Relaxed structures: TiMoRe2

Biaxial strain was applied to TiMoRe2 in the (110) plane. Positive strain is tensile. The atoms and the rest of the lattice relaxed, so that the only stress is the imposed one.

TiMoRe2 (Fm-3m), -1% biaxial strain in the (110) plane, relaxed in PBE:
{"group": "Immm", "cell": {"a": 4.374, "b": 4.454, "c": 6.186}, "sites": [["Mo", "2a", 0, 0, 0], ["Re", "4j", 0, 0.5, 0.2499], ["Ti", "2c", 0, 0, 0.5]]}

TiMoRe2 (Fm-3m), -2% biaxial strain in the (110) plane, relaxed in PBE:
{"group": "Immm", "cell": {"a": 4.33, "b": 4.491, "c": 6.124}, "sites": [["Mo", "2a", 0, 0, 0], ["Re", "4j", 0, 0.5, 0.2497], ["Ti", "2c", 0, 0, 0.5]]}

TiMoRe2 (Fm-3m), -3% biaxial strain in the (110) plane, relaxed in PBE:
{"group": "Immm", "cell": {"a": 4.286, "b": 4.529, "c": 6.061}, "sites": [["Mo", "2a", 0, 0, 0], ["Re", "4j", 0, 0.5, 0.2495], ["Ti", "2c", 0, 0, 0.5]]}

TiMoRe2 (Fm-3m), -3% biaxial strain in the (110) plane, other dimensions held, relaxed in PBE:
{"group": "Immm", "cell": {"a": 4.286, "b": 4.418, "c": 6.061}, "sites": [["Mo", "2a", 0, 0, 0], ["Re", "4j", 0, 0.5, 0.2496], ["Ti", "2c", 0, 0, 0.5]]}
